Relaxed structures: CaCdV2O7

In CaCdV2O7, every Cd atom was replaced by Mg, Zn, Sr or Ba. Each began in the structure of CaCdV2O7, and the atoms and the lattice relaxed within its symmetry.

CaCdV2O7 (C2), relaxed in r2SCAN+D3(BJ)-ATM:
{"group": "C2", "cell": {"a": 7.124, "b": 9.075, "c": 4.959, "beta": 102.26}, "sites": [["Ca", "2a", 0, 0.6985, 0], ["Cd", "2a", 0, 0.307, 0], ["O", "2b", 0, 0.9851, 0.5], ["O", "4c", 0.1102, 0.5025, 0.2873], ["O", "4c", 0.2338, 0.155, 0.2243], ["O", "4c", 0.2487, 0.8478, 0.2221], ["V", "4c", 0.2266, 0.9994, 0.411]]}

CaCdV2O7 (C2), relaxed in r2SCANh:
{"group": "C2", "cell": {"a": 7.13, "b": 9.111, "c": 4.953, "beta": 102.44}, "sites": [["Ca", "2a", 0, 0.6973, 0], ["Cd", "2a", 0, 0.3078, 0], ["O", "2b", 0, 0.9853, 0.5], ["O", "4c", 0.1115, 0.5022, 0.2892], ["O", "4c", 0.2324, 0.1538, 0.224], ["O", "4c", 0.2473, 0.8494, 0.2204], ["V", "4c", 0.2253, 0.9994, 0.4099]]}

CaMgV2O7 (C2), relaxed in PBEsol:
{"group": "C2", "cell": {"a": 6.956, "b": 8.771, "c": 4.855, "beta": 102.08}, "sites": [["Ca", "2a", 0, 0.7079, 0], ["Mg", "2a", 0, 0.3204, 0], ["O", "2b", 0, 0.9464, 0.5], ["O", "4c", 0.1088, 0.5046, 0.279], ["O", "4c", 0.2052, 0.1619, 0.2298], ["O", "4c", 0.2317, 0.3496, 0.796], ["V", "4c", 0.226, 0.9965, 0.4104]]}

CaMgV2O7 (C2), relaxed in r2SCAN:
{"group": "C2", "cell": {"a": 7.01, "b": 8.736, "c": 4.841, "beta": 101.9}, "sites": [["Ca", "2a", 0, 0.7113, 0], ["Mg", "2a", 0, 0.3215, 0], ["O", "2b", 0, 0.9381, 0.5], ["O", "4c", 0.112, 0.5061, 0.278], ["O", "4c", 0.2004, 0.1618, 0.2321], ["O", "4c", 0.2287, 0.3509, 0.7951], ["V", "4c", 0.2241, 0.9959, 0.4128]]}

CaMgV2O7 (C2), relaxed in r2SCAN+D3(BJ)-ATM:
{"group": "C2", "cell": {"a": 6.996, "b": 8.686, "c": 4.828, "beta": 101.73}, "sites": [["Ca", "2a", 0, 0.7129, 0], ["Mg", "2a", 0, 0.3212, 0], ["O", "2b", 0, 0.9365, 0.5], ["O", "4c", 0.1119, 0.5067, 0.2767], ["O", "4c", 0.2005, 0.1622, 0.2322], ["O", "4c", 0.2272, 0.3499, 0.7933], ["V", "4c", 0.2246, 0.9958, 0.414]]}

CaMgV2O7 (C2), relaxed in r2SCANh:
{"group": "C2", "cell": {"a": 7.0, "b": 8.716, "c": 4.825, "beta": 101.88}, "sites": [["Ca", "2a", 0, 0.7114, 0], ["Mg", "2a", 0, 0.3215, 0], ["O", "2b", 0, 0.9379, 0.5], ["O", "4c", 0.1128, 0.506, 0.2786], ["O", "4c", 0.2, 0.1613, 0.2327], ["O", "4c", 0.2288, 0.3515, 0.795], ["V", "4c", 0.2238, 0.9958, 0.4129]]}

CaZnV2O7 (C2), relaxed in PBEsol:
{"group": "C2", "cell": {"a": 6.892, "b": 8.738, "c": 4.867, "beta": 101.28}, "sites": [["Ca", "2a", 0, 0.7093, 0], ["O", "2b", 0, 0.9435, 0.5], ["O", "4c", 0.1086, 0.5076, 0.2809], ["O", "4c", 0.2047, 0.1624, 0.2299], ["O", "4c", 0.2273, 0.3481, 0.7955], ["V", "4c", 0.228, 0.9964, 0.4106], ["Zn", "2a", 0, 0.3183, 0]]}

CaZnV2O7 (C2), relaxed in r2SCAN:
{"group": "C2", "cell": {"a": 6.959, "b": 8.721, "c": 4.852, "beta": 101.15}, "sites": [["Ca", "2a", 0, 0.7123, 0], ["O", "2b", 0, 0.9374, 0.5], ["O", "4c", 0.1121, 0.5087, 0.28], ["O", "4c", 0.2019, 0.1619, 0.2314], ["O", "4c", 0.2251, 0.3492, 0.7938], ["V", "4c", 0.2261, 0.996, 0.4129], ["Zn", "2a", 0, 0.3188, 0]]}

CaZnV2O7 (C2), relaxed in r2SCAN+D3(BJ)-ATM:
{"group": "C2", "cell": {"a": 6.946, "b": 8.673, "c": 4.84, "beta": 100.98}, "sites": [["Ca", "2a", 0, 0.7139, 0], ["O", "2b", 0, 0.9362, 0.5], ["O", "4c", 0.1119, 0.5093, 0.2787], ["O", "4c", 0.2023, 0.1623, 0.2314], ["O", "4c", 0.2238, 0.3482, 0.7917], ["V", "4c", 0.2267, 0.996, 0.4141], ["Zn", "2a", 0, 0.3184, 0]]}

CaZnV2O7 (C2), relaxed in r2SCANh:
{"group": "C2", "cell": {"a": 6.954, "b": 8.71, "c": 4.837, "beta": 101.2}, "sites": [["Ca", "2a", 0, 0.7121, 0], ["O", "2b", 0, 0.9378, 0.5], ["O", "4c", 0.113, 0.5085, 0.2808], ["O", "4c", 0.2019, 0.1612, 0.2318], ["O", "4c", 0.2258, 0.35, 0.7936], ["V", "4c", 0.2256, 0.996, 0.4129], ["Zn", "2a", 0, 0.3188, 0]]}

SrCaV2O7 (C2), relaxed in PBEsol:
{"group": "C2", "cell": {"a": 7.39, "b": 9.416, "c": 4.94, "beta": 101.61}, "sites": [["Ca", "2a", 0, 0.6899, 0], ["O", "2b", 0, 0.0283, 0.5], ["O", "4c", 0.1213, 0.4995, 0.2878], ["O", "4c", 0.2241, 0.8491, 0.2348], ["O", "4c", 0.2439, 0.6426, 0.7813], ["Sr", "2a", 0, 0.2957, 0], ["V", "4c", 0.2206, 0.0019, 0.4141]]}

SrCaV2O7 (C2), relaxed in r2SCAN:
{"group": "C2", "cell": {"a": 7.447, "b": 9.426, "c": 4.945, "beta": 101.41}, "sites": [["Ca", "2a", 0, 0.6899, 0], ["O", "2b", 0, 0.0323, 0.5], ["O", "4c", 0.124, 0.4985, 0.2872], ["O", "4c", 0.2224, 0.8496, 0.2368], ["O", "4c", 0.2419, 0.642, 0.7784], ["Sr", "2a", 0, 0.2933, 0], ["V", "4c", 0.22, 0.0021, 0.4161]]}

SrCaV2O7 (C2), relaxed in r2SCAN+D3(BJ)-ATM:
{"group": "C2", "cell": {"a": 7.439, "b": 9.363, "c": 4.929, "beta": 101.22}, "sites": [["Ca", "2a", 0, 0.6907, 0], ["O", "2b", 0, 0.0335, 0.5], ["O", "4c", 0.1239, 0.4979, 0.2851], ["O", "4c", 0.2231, 0.849, 0.2374], ["O", "4c", 0.2402, 0.643, 0.7761], ["Sr", "2a", 0, 0.2916, 0], ["V", "4c", 0.2207, 0.0022, 0.4178]]}

SrCaV2O7 (C2), relaxed in r2SCANh:
{"group": "C2", "cell": {"a": 7.433, "b": 9.413, "c": 4.932, "beta": 101.41}, "sites": [["Ca", "2a", 0, 0.6898, 0], ["O", "2b", 0, 0.032, 0.5], ["O", "4c", 0.1246, 0.4985, 0.2881], ["O", "4c", 0.2222, 0.8502, 0.2371], ["O", "4c", 0.2424, 0.6415, 0.7782], ["Sr", "2a", 0, 0.2936, 0], ["V", "4c", 0.2197, 0.0021, 0.4159]]}

BaCaV2O7 (C2), relaxed in PBEsol:
{"group": "C2", "cell": {"a": 7.621, "b": 9.566, "c": 4.914, "beta": 100.45}, "sites": [["Ba", "2a", 0, 0.2859, 0], ["Ca", "2a", 0, 0.6873, 0], ["O", "2b", 0, 0.0543, 0.5], ["O", "4c", 0.134, 0.5005, 0.2845], ["O", "4c", 0.2045, 0.8493, 0.2526], ["O", "4c", 0.2325, 0.6325, 0.7834], ["V", "4c", 0.2137, 0.0039, 0.4215]]}

BaCaV2O7 (C2), relaxed in r2SCAN:
{"group": "C2", "cell": {"a": 7.675, "b": 9.597, "c": 4.93, "beta": 100.21}, "sites": [["Ba", "2a", 0, 0.2843, 0], ["Ca", "2a", 0, 0.6872, 0], ["O", "2b", 0, 0.0575, 0.5], ["O", "4c", 0.1371, 0.5001, 0.2842], ["O", "4c", 0.2018, 0.85, 0.2557], ["O", "4c", 0.2311, 0.6312, 0.7805], ["V", "4c", 0.2128, 0.0042, 0.4234]]}

BaCaV2O7 (C2), relaxed in r2SCAN+D3(BJ)-ATM:
{"group": "C2", "cell": {"a": 7.665, "b": 9.54, "c": 4.912, "beta": 100.03}, "sites": [["Ba", "2a", 0, 0.2826, 0], ["Ca", "2a", 0, 0.6881, 0], ["O", "2b", 0, 0.0585, 0.5], ["O", "4c", 0.1372, 0.4996, 0.2815], ["O", "4c", 0.2025, 0.8495, 0.256], ["O", "4c", 0.2295, 0.6321, 0.7779], ["V", "4c", 0.2134, 0.0042, 0.4252]]}

BaCaV2O7 (C2), relaxed in r2SCANh:
{"group": "C2", "cell": {"a": 7.66, "b": 9.585, "c": 4.919, "beta": 100.2}, "sites": [["Ba", "2a", 0, 0.2845, 0], ["Ca", "2a", 0, 0.6871, 0], ["O", "2b", 0, 0.0572, 0.5], ["O", "4c", 0.1377, 0.5002, 0.2853], ["O", "4c", 0.2016, 0.8505, 0.2562], ["O", "4c", 0.2316, 0.6307, 0.7804], ["V", "4c", 0.2125, 0.0042, 0.4232]]}

SrCaV2O7 (C2), held on the lattice of CaCdV2O7, relaxed in HSE06:
{"group": "C2", "cell": {"a": 7.156, "b": 9.179, "c": 4.969, "beta": 102.84}, "sites": [["Ca", "2a", 0, 0.6915, 0], ["O", "2b", 0, 0.0332, 0.5], ["O", "4c", 0.1175, 0.4969, 0.2834], ["O", "4c", 0.2262, 0.8479, 0.2388], ["O", "4c", 0.2363, 0.6457, 0.7677], ["Sr", "2a", 0, 0.2905, 0], ["V", "4c", 0.2245, 0.0019, 0.4176]]}

SrCaV2O7 (C2), held on the lattice of CaCdV2O7, relaxed in PBEsol:
{"group": "C2", "cell": {"a": 7.072, "b": 9.118, "c": 4.978, "beta": 102.48}, "sites": [["Ca", "2a", 0, 0.693, 0], ["O", "2b", 0, 0.0322, 0.5], ["O", "4c", 0.1126, 0.4964, 0.2785], ["O", "4c", 0.2296, 0.8457, 0.2377], ["O", "4c", 0.2326, 0.6496, 0.7629], ["Sr", "2a", 0, 0.2882, 0], ["V", "4c", 0.2285, 0.0016, 0.4196]]}

SrCaV2O7 (C2), held on the lattice of CaCdV2O7, relaxed in r2SCAN:
{"group": "C2", "cell": {"a": 7.136, "b": 9.128, "c": 4.97, "beta": 102.41}, "sites": [["Ca", "2a", 0, 0.6926, 0], ["O", "2b", 0, 0.0374, 0.5], ["O", "4c", 0.1162, 0.4945, 0.2764], ["O", "4c", 0.2278, 0.847, 0.2379], ["O", "4c", 0.2293, 0.6492, 0.7579], ["Sr", "2a", 0, 0.2846, 0], ["V", "4c", 0.2274, 0.0019, 0.422]]}

SrCaV2O7 (C2), held on the lattice of CaCdV2O7, relaxed in r2SCAN+D3(BJ)-ATM:
{"group": "C2", "cell": {"a": 7.123, "b": 9.075, "c": 4.96, "beta": 102.24}, "sites": [["Ca", "2a", 0, 0.6931, 0], ["O", "2b", 0, 0.0388, 0.5], ["O", "4c", 0.1165, 0.4933, 0.2738], ["O", "4c", 0.2266, 0.6508, 0.753], ["O", "4c", 0.2284, 0.847, 0.2372], ["Sr", "2a", 0, 0.2819, 0], ["V", "4c", 0.2283, 0.002, 0.4239]]}

SrCaV2O7 (C2), held on the lattice of CaCdV2O7, relaxed in r2SCANh:
{"group": "C2", "cell": {"a": 7.13, "b": 9.109, "c": 4.953, "beta": 102.45}, "sites": [["Ca", "2a", 0, 0.6927, 0], ["O", "2b", 0, 0.0371, 0.5], ["O", "4c", 0.117, 0.4947, 0.277], ["O", "4c", 0.2277, 0.8474, 0.2383], ["O", "4c", 0.2298, 0.6486, 0.7582], ["Sr", "2a", 0, 0.2848, 0], ["V", "4c", 0.227, 0.002, 0.4219]]}
